Relaxed structures: HfTi2InB

In HfTi2InB, every Hf atom was replaced by Zr, Nb or Ta. Each began in the structure of HfTi2InB, and the atoms and the lattice relaxed within its symmetry.

HfTi2InB (P4/mmm), relaxed in PBEsol (our DFT code):
{"group": "P4/mmm", "cell": {"a": 4.321, "c": 4.505}, "sites": [["B", "1b", 0, 0, 0.5], ["Hf", "1a", 0, 0, 0], ["In", "1c", 0.5, 0.5, 0], ["Ti", "2e", 0, 0.5, 0.5]]}

HfTi2InB (P4/mmm), relaxed in AM05 (VASP):
{"group": "P4/mmm", "cell": {"a": 4.32, "c": 4.502}, "sites": [["B", "1b", 0, 0, 0.5], ["Hf", "1a", 0, 0, 0], ["In", "1c", 0.5, 0.5, 0], ["Ti", "2e", 0, 0.5, 0.5]]}

HfTi2InB (P4/mmm), relaxed in r2SCAN+SOC (our DFT code):
{"group": "P4/mmm", "cell": {"a": 4.353, "c": 4.531}, "sites": [["B", "1b", 0, 0, 0.5], ["Hf", "1a", 0, 0, 0], ["In", "1c", 0.5, 0.5, 0], ["Ti", "2e", 0, 0.5, 0.5]]}

HfTi2InB (P4/mmm), relaxed in TM (VASP):
{"group": "P4/mmm", "cell": {"a": 4.336, "c": 4.509}, "sites": [["B", "1b", 0, 0, 0.5], ["Hf", "1a", 0, 0, 0], ["In", "1c", 0.5, 0.5, 0], ["Ti", "2e", 0, 0.5, 0.5]]}

HfTi2InB (P4/mmm), relaxed in HSE06 (our DFT code):
{"group": "P4/mmm", "cell": {"a": 4.339, "c": 4.537}, "sites": [["B", "1b", 0, 0, 0.5], ["Hf", "1a", 0, 0, 0], ["In", "1c", 0.5, 0.5, 0], ["Ti", "2e", 0, 0.5, 0.5]]}

HfTi2InB (P4/mmm), relaxed in HISS (our DFT code):
{"group": "P4/mmm", "cell": {"a": 4.322, "c": 4.526}, "sites": [["B", "1b", 0, 0, 0.5], ["Hf", "1a", 0, 0, 0], ["In", "1c", 0.5, 0.5, 0], ["Ti", "2e", 0, 0.5, 0.5]]}

ZrTi2InB (P4/mmm), relaxed in PBEsol (our DFT code):
{"group": "P4/mmm", "cell": {"a": 4.33, "c": 4.557}, "sites": [["B", "1b", 0, 0, 0.5], ["In", "1c", 0.5, 0.5, 0], ["Ti", "2e", 0, 0.5, 0.5], ["Zr", "1a", 0, 0, 0]]}

ZrTi2InB (P4/mmm), relaxed in AM05 (VASP):
{"group": "P4/mmm", "cell": {"a": 4.331, "c": 4.554}, "sites": [["B", "1b", 0, 0, 0.5], ["In", "1c", 0.5, 0.5, 0], ["Ti", "2e", 0, 0.5, 0.5], ["Zr", "1a", 0, 0, 0]]}

ZrTi2InB (P4/mmm), relaxed in r2SCAN+SOC (our DFT code):
{"group": "P4/mmm", "cell": {"a": 4.364, "c": 4.595}, "sites": [["B", "1b", 0, 0, 0.5], ["In", "1c", 0.5, 0.5, 0], ["Ti", "2e", 0, 0.5, 0.5], ["Zr", "1a", 0, 0, 0]]}

ZrTi2InB (P4/mmm), relaxed in TM (VASP):
{"group": "P4/mmm", "cell": {"a": 4.348, "c": 4.571}, "sites": [["B", "1b", 0, 0, 0.5], ["In", "1c", 0.5, 0.5, 0], ["Ti", "2e", 0, 0.5, 0.5], ["Zr", "1a", 0, 0, 0]]}

ZrTi2InB (P4/mmm), relaxed in HSE06 (our DFT code):
{"group": "P4/mmm", "cell": {"a": 4.346, "c": 4.58}, "sites": [["B", "1b", 0, 0, 0.5], ["In", "1c", 0.5, 0.5, 0], ["Ti", "2e", 0, 0.5, 0.5], ["Zr", "1a", 0, 0, 0]]}

ZrTi2InB (P4/mmm), relaxed in HISS (our DFT code):
{"group": "P4/mmm", "cell": {"a": 4.33, "c": 4.572}, "sites": [["B", "1b", 0, 0, 0.5], ["In", "1c", 0.5, 0.5, 0], ["Ti", "2e", 0, 0.5, 0.5], ["Zr", "1a", 0, 0, 0]]}

NbTi2InB (P4/mmm), relaxed in PBEsol (our DFT code):
{"group": "P4/mmm", "cell": {"a": 4.284, "c": 4.371}, "sites": [["B", "1b", 0, 0, 0.5], ["In", "1c", 0.5, 0.5, 0], ["Nb", "1a", 0, 0, 0], ["Ti", "2e", 0, 0.5, 0.5]]}

NbTi2InB (P4/mmm), relaxed in AM05 (VASP):
{"group": "P4/mmm", "cell": {"a": 4.284, "c": 4.376}, "sites": [["B", "1b", 0, 0, 0.5], ["In", "1c", 0.5, 0.5, 0], ["Nb", "1a", 0, 0, 0], ["Ti", "2e", 0, 0.5, 0.5]]}

NbTi2InB (P4/mmm), relaxed in r2SCAN+SOC (our DFT code):
{"group": "P4/mmm", "cell": {"a": 4.316, "c": 4.401}, "sites": [["B", "1b", 0, 0, 0.5], ["In", "1c", 0.5, 0.5, 0], ["Nb", "1a", 0, 0, 0], ["Ti", "2e", 0, 0.5, 0.5]]}

NbTi2InB (P4/mmm), relaxed in TM (VASP):
{"group": "P4/mmm", "cell": {"a": 4.302, "c": 4.382}, "sites": [["B", "1b", 0, 0, 0.5], ["In", "1c", 0.5, 0.5, 0], ["Nb", "1a", 0, 0, 0], ["Ti", "2e", 0, 0.5, 0.5]]}

NbTi2InB (P4/mmm), relaxed in HSE06 (our DFT code):
{"group": "P4/mmm", "cell": {"a": 4.296, "c": 4.387}, "sites": [["B", "1b", 0, 0, 0.5], ["In", "1c", 0.5, 0.5, 0], ["Nb", "1a", 0, 0, 0], ["Ti", "2e", 0, 0.5, 0.5]]}

NbTi2InB (P4/mmm), relaxed in HISS (our DFT code):
{"group": "P4/mmm", "cell": {"a": 4.28, "c": 4.373}, "sites": [["B", "1b", 0, 0, 0.5], ["In", "1c", 0.5, 0.5, 0], ["Nb", "1a", 0, 0, 0], ["Ti", "2e", 0, 0.5, 0.5]]}

TaTi2InB (P4/mmm), relaxed in PBEsol (our DFT code):
{"group": "P4/mmm", "cell": {"a": 4.282, "c": 4.353}, "sites": [["B", "1b", 0, 0, 0.5], ["In", "1c", 0.5, 0.5, 0], ["Ta", "1a", 0, 0, 0], ["Ti", "2e", 0, 0.5, 0.5]]}

TaTi2InB (P4/mmm), relaxed in AM05 (VASP):
{"group": "P4/mmm", "cell": {"a": 4.281, "c": 4.349}, "sites": [["B", "1b", 0, 0, 0.5], ["In", "1c", 0.5, 0.5, 0], ["Ta", "1a", 0, 0, 0], ["Ti", "2e", 0, 0.5, 0.5]]}

TaTi2InB (P4/mmm), relaxed in r2SCAN+SOC (our DFT code):
{"group": "P4/mmm", "cell": {"a": 4.314, "c": 4.371}, "sites": [["B", "1b", 0, 0, 0.5], ["In", "1c", 0.5, 0.5, 0], ["Ta", "1a", 0, 0, 0], ["Ti", "2e", 0, 0.5, 0.5]]}

TaTi2InB (P4/mmm), relaxed in TM (VASP):
{"group": "P4/mmm", "cell": {"a": 4.3, "c": 4.358}, "sites": [["B", "1b", 0, 0, 0.5], ["In", "1c", 0.5, 0.5, 0], ["Ta", "1a", 0, 0, 0], ["Ti", "2e", 0, 0.5, 0.5]]}

TaTi2InB (P4/mmm), relaxed in HSE06 (our DFT code):
{"group": "P4/mmm", "cell": {"a": 4.296, "c": 4.373}, "sites": [["B", "1b", 0, 0, 0.5], ["In", "1c", 0.5, 0.5, 0], ["Ta", "1a", 0, 0, 0], ["Ti", "2e", 0, 0.5, 0.5]]}

TaTi2InB (P4/mmm), relaxed in HISS (our DFT code):
{"group": "P4/mmm", "cell": {"a": 4.281, "c": 4.355}, "sites": [["B", "1b", 0, 0, 0.5], ["In", "1c", 0.5, 0.5, 0], ["Ta", "1a", 0, 0, 0], ["Ti", "2e", 0, 0.5, 0.5]]}

NbTi2InB (P4/mmm), held on the lattice of HfTi2InB, relaxed in r2SCAN (our DFT code):
{"group": "P4/mmm", "cell": {"a": 4.353, "c": 4.535}, "sites": [["B", "1b", 0, 0, 0.5], ["In", "1c", 0.5, 0.5, 0], ["Nb", "1a", 0, 0, 0], ["Ti", "2e", 0, 0.5, 0.5]]}

NbTi2InB (P4/mmm), held on the lattice of HfTi2InB, relaxed in PBEsol (our DFT code):
{"group": "P4/mmm", "cell": {"a": 4.321, "c": 4.505}, "sites": [["B", "1b", 0, 0, 0.5], ["In", "1c", 0.5, 0.5, 0], ["Nb", "1a", 0, 0, 0], ["Ti", "2e", 0, 0.5, 0.5]]}

NbTi2InB (P4/mmm), held on the lattice of HfTi2InB, relaxed in AM05 (VASP):
{"group": "P4/mmm", "cell": {"a": 4.32, "c": 4.502}, "sites": [["B", "1b", 0, 0, 0.5], ["In", "1c", 0.5, 0.5, 0], ["Nb", "1a", 0, 0, 0], ["Ti", "2e", 0, 0.5, 0.5]]}

NbTi2InB (P4/mmm), held on the lattice of HfTi2InB, relaxed in r2SCAN+SOC (our DFT code):
{"group": "P4/mmm", "cell": {"a": 4.353, "c": 4.531}, "sites": [["B", "1b", 0, 0, 0.5], ["In", "1c", 0.5, 0.5, 0], ["Nb", "1a", 0, 0, 0], ["Ti", "2e", 0, 0.5, 0.5]]}

NbTi2InB (P4/mmm), held on the lattice of HfTi2InB, relaxed in TM (VASP):
{"group": "P4/mmm", "cell": {"a": 4.336, "c": 4.509}, "sites": [["B", "1b", 0, 0, 0.5], ["In", "1c", 0.5, 0.5, 0], ["Nb", "1a", 0, 0, 0], ["Ti", "2e", 0, 0.5, 0.5]]}

NbTi2InB (P4/mmm), held on the lattice of HfTi2InB, relaxed in HSE06 (our DFT code):
{"group": "P4/mmm", "cell": {"a": 4.339, "c": 4.537}, "sites": [["B", "1b", 0, 0, 0.5], ["In", "1c", 0.5, 0.5, 0], ["Nb", "1a", 0, 0, 0], ["Ti", "2e", 0, 0.5, 0.5]]}

NbTi2InB (P4/mmm), held on the lattice of HfTi2InB, relaxed in HISS (our DFT code):
{"group": "P4/mmm", "cell": {"a": 4.322, "c": 4.525}, "sites": [["B", "1b", 0, 0, 0.5], ["In", "1c", 0.5, 0.5, 0], ["Nb", "1a", 0, 0, 0], ["Ti", "2e", 0, 0.5, 0.5]]}
